Relaxed structures: ScGaAl2N4

A uniaxial stress strained ScGaAl2N4 along [100]. Positive strain is tensile. Indices refer to the conventional cell of the ordered crystal (Cmmm). On the tetragonal axes of the simpler crystal in which Sc and Ga aren't told apart, [100] is of the type <100>. The atoms and the rest of the lattice relaxed, so that the only stress is the imposed one.

ScGaAl2N4 (Cmmm), -1.5% uniaxial strain along [100], relaxed in HSE06 (our DFT code):
{"group": "Cmmm", "cell": {"a": 5.849, "b": 8.465, "c": 2.988}, "sites": [["Al", "4f", 0.25, 0.25, 0.5], ["Ga", "2a", 0, 0, 0], ["N", "4h", 0.2417, 0, 0.5], ["N", "4i", 0, 0.2456, 0], ["Sc", "2b", 0, 0.5, 0]]}

ScGaAl2N4 (Cmmm), -1.5% uniaxial strain along [100], relaxed in PBEsol (our DFT code):
{"group": "Cmmm", "cell": {"a": 5.854, "b": 8.471, "c": 2.995}, "sites": [["Al", "4f", 0.25, 0.25, 0.5], ["Ga", "2a", 0, 0, 0], ["N", "4h", 0.2422, 0, 0.5], ["N", "4i", 0, 0.2456, 0], ["Sc", "2b", 0, 0.5, 0]]}

ScGaAl2N4 (Cmmm), -1.5% uniaxial strain along [100], relaxed in r2SCAN (our DFT code):
{"group": "Cmmm", "cell": {"a": 5.862, "b": 8.485, "c": 2.994}, "sites": [["Al", "4f", 0.25, 0.25, 0.5], ["Ga", "2a", 0, 0, 0], ["N", "4h", 0.2413, 0, 0.5], ["N", "4i", 0, 0.2455, 0], ["Sc", "2b", 0, 0.5, 0]]}

ScGaAl2N4 (Cmmm), -1.5% uniaxial strain along [100], relaxed in TM (VASP):
{"group": "Cmmm", "cell": {"a": 5.872, "b": 8.493, "c": 3.003}, "sites": [["Al", "4f", 0.25, 0.25, 0.5], ["Ga", "2a", 0, 0, 0], ["N", "4h", 0.2413, 0, 0.5], ["N", "4i", 0, 0.2453, 0], ["Sc", "2b", 0, 0.5, 0]]}

ScGaAl2N4 (Cmmm), -0.75% uniaxial strain along [100], relaxed in HSE06 (our DFT code):
{"group": "Cmmm", "cell": {"a": 5.894, "b": 8.43, "c": 2.991}, "sites": [["Al", "4f", 0.25, 0.25, 0.5], ["Ga", "2a", 0, 0, 0], ["N", "4h", 0.242, 0, 0.5], ["N", "4i", 0, 0.2453, 0], ["Sc", "2b", 0, 0.5, 0]]}

ScGaAl2N4 (Cmmm), -0.75% uniaxial strain along [100], relaxed in PBEsol (our DFT code):
{"group": "Cmmm", "cell": {"a": 5.898, "b": 8.436, "c": 2.997}, "sites": [["Al", "4f", 0.25, 0.25, 0.5], ["Ga", "2a", 0, 0, 0], ["N", "4h", 0.2426, 0, 0.5], ["N", "4i", 0, 0.2452, 0], ["Sc", "2b", 0, 0.5, 0]]}

ScGaAl2N4 (Cmmm), -0.75% uniaxial strain along [100], relaxed in r2SCAN (our DFT code):
{"group": "Cmmm", "cell": {"a": 5.906, "b": 8.449, "c": 2.997}, "sites": [["Al", "4f", 0.25, 0.25, 0.5], ["Ga", "2a", 0, 0, 0], ["N", "4h", 0.2416, 0, 0.5], ["N", "4i", 0, 0.2451, 0], ["Sc", "2b", 0, 0.5, 0]]}

ScGaAl2N4 (Cmmm), -0.75% uniaxial strain along [100], relaxed in TM (VASP):
{"group": "Cmmm", "cell": {"a": 5.917, "b": 8.463, "c": 3.004}, "sites": [["Al", "4f", 0.25, 0.25, 0.5], ["Ga", "2a", 0, 0, 0], ["N", "4h", 0.2416, 0, 0.5], ["N", "4i", 0, 0.2449, 0], ["Sc", "2b", 0, 0.5, 0]]}

ScGaAl2N4 (Cmmm), +0.75% uniaxial strain along [100], relaxed in HSE06 (our DFT code):
{"group": "Cmmm", "cell": {"a": 5.983, "b": 8.361, "c": 2.996}, "sites": [["Al", "4f", 0.25, 0.25, 0.5], ["Ga", "2a", 0, 0, 0], ["N", "4h", 0.2428, 0, 0.5], ["N", "4i", 0, 0.2445, 0], ["Sc", "2b", 0, 0.5, 0]]}

ScGaAl2N4 (Cmmm), +0.75% uniaxial strain along [100], relaxed in PBEsol (our DFT code):
{"group": "Cmmm", "cell": {"a": 5.987, "b": 8.368, "c": 3.001}, "sites": [["Al", "4f", 0.25, 0.25, 0.5], ["Ga", "2a", 0, 0, 0], ["N", "4h", 0.2434, 0, 0.5], ["N", "4i", 0, 0.2444, 0], ["Sc", "2b", 0, 0.5, 0]]}

ScGaAl2N4 (Cmmm), +0.75% uniaxial strain along [100], relaxed in r2SCAN (our DFT code):
{"group": "Cmmm", "cell": {"a": 5.996, "b": 8.378, "c": 3.003}, "sites": [["Al", "4f", 0.25, 0.25, 0.5], ["Ga", "2a", 0, 0, 0], ["N", "4h", 0.2424, 0, 0.5], ["N", "4i", 0, 0.2443, 0], ["Sc", "2b", 0, 0.5, 0]]}

ScGaAl2N4 (Cmmm), +0.75% uniaxial strain along [100], relaxed in TM (VASP):
{"group": "Cmmm", "cell": {"a": 6.006, "b": 8.4, "c": 3.008}, "sites": [["Al", "4f", 0.25, 0.25, 0.5], ["Ga", "2a", 0, 0, 0], ["N", "4h", 0.2424, 0, 0.5], ["N", "4i", 0, 0.2441, 0], ["Sc", "2b", 0, 0.5, 0]]}

ScGaAl2N4 (Cmmm), +1.5% uniaxial strain along [100], relaxed in HSE06 (our DFT code):
{"group": "Cmmm", "cell": {"a": 6.028, "b": 8.327, "c": 2.999}, "sites": [["Al", "4f", 0.25, 0.25, 0.5], ["Ga", "2a", 0, 0, 0], ["N", "4h", 0.2433, 0, 0.5], ["N", "4i", 0, 0.2441, 0], ["Sc", "2b", 0, 0.5, 0]]}

ScGaAl2N4 (Cmmm), +1.5% uniaxial strain along [100], relaxed in PBEsol (our DFT code):
{"group": "Cmmm", "cell": {"a": 6.032, "b": 8.334, "c": 3.004}, "sites": [["Al", "4f", 0.25, 0.25, 0.5], ["Ga", "2a", 0, 0, 0], ["N", "4h", 0.2439, 0, 0.5], ["N", "4i", 0, 0.244, 0], ["Sc", "2b", 0, 0.5, 0]]}

ScGaAl2N4 (Cmmm), +1.5% uniaxial strain along [100], relaxed in r2SCAN (our DFT code):
{"group": "Cmmm", "cell": {"a": 6.04, "b": 8.343, "c": 3.006}, "sites": [["Al", "4f", 0.25, 0.25, 0.5], ["Ga", "2a", 0, 0, 0], ["N", "4h", 0.2429, 0, 0.5], ["N", "4i", 0, 0.2438, 0], ["Sc", "2b", 0, 0.5, 0]]}

ScGaAl2N4 (Cmmm), +1.5% uniaxial strain along [100], relaxed in TM (VASP):
{"group": "Cmmm", "cell": {"a": 6.051, "b": 8.369, "c": 3.01}, "sites": [["Al", "4f", 0.25, 0.25, 0.5], ["Ga", "2a", 0, 0, 0], ["N", "4h", 0.2428, 0, 0.5], ["N", "4i", 0, 0.2437, 0], ["Sc", "2b", 0, 0.5, 0]]}

ScGaAl2N4 (Cmmm), +1.5% uniaxial strain along [100], other dimensions held, relaxed in HSE06 (our DFT code):
{"group": "Cmmm", "cell": {"a": 6.028, "b": 8.396, "c": 2.993}, "sites": [["Al", "4f", 0.25, 0.25, 0.5], ["Ga", "2a", 0, 0, 0], ["N", "4h", 0.2428, 0, 0.5], ["N", "4i", 0, 0.2445, 0], ["Sc", "2b", 0, 0.5, 0]]}

ScGaAl2N4 (Cmmm), +1.5% uniaxial strain along [100], other dimensions held, relaxed in PBEsol (our DFT code):
{"group": "Cmmm", "cell": {"a": 6.032, "b": 8.402, "c": 2.999}, "sites": [["Al", "4f", 0.25, 0.25, 0.5], ["Ga", "2a", 0, 0, 0], ["N", "4h", 0.2434, 0, 0.5], ["N", "4i", 0, 0.2444, 0], ["Sc", "2b", 0, 0.5, 0]]}

ScGaAl2N4 (Cmmm), +1.5% uniaxial strain along [100], other dimensions held, relaxed in r2SCAN (our DFT code):
{"group": "Cmmm", "cell": {"a": 6.04, "b": 8.414, "c": 3.0}, "sites": [["Al", "4f", 0.25, 0.25, 0.5], ["Ga", "2a", 0, 0, 0], ["N", "4h", 0.2424, 0, 0.5], ["N", "4i", 0, 0.2443, 0], ["Sc", "2b", 0, 0.5, 0]]}

ScGaAl2N4 (Cmmm), +1.5% uniaxial strain along [100], other dimensions held, relaxed in TM (VASP):
{"group": "Cmmm", "cell": {"a": 6.051, "b": 8.43, "c": 3.007}, "sites": [["Al", "4f", 0.25, 0.25, 0.5], ["Ga", "2a", 0, 0, 0], ["N", "4h", 0.2424, 0, 0.5], ["N", "4i", 0, 0.2441, 0], ["Sc", "2b", 0, 0.5, 0]]}
